Relaxed structures: Zn4AlVO8

In Zn4AlVO8, every Zn atom was replaced by Cu or Cd. Each began in the structure of Zn4AlVO8, and the atoms and the lattice relaxed within its symmetry.

Cd4AlVO8 (P2/m), held on the lattice of Zn4AlVO8, relaxed in PBE (GPAW):
{"group": "P2/m", "cell": {"a": 5.243, "b": 2.985, "c": 9.434, "beta": 94.24}, "sites": [["Al", "1g", 0.5, 0, 0.5], ["Cd", "2n", 0.0207, 0.5, 0.6515], ["Cd", "2n", 0.4882, 0.5, 0.8087], ["O", "2m", 0.2998, 0, 0.6518], ["O", "2m", 0.3111, 0, 0.0783], ["O", "2n", 0.0892, 0.5, 0.8828], ["O", "2n", 0.3417, 0.5, 0.4083], ["V", "1a", 0, 0, 0]]}
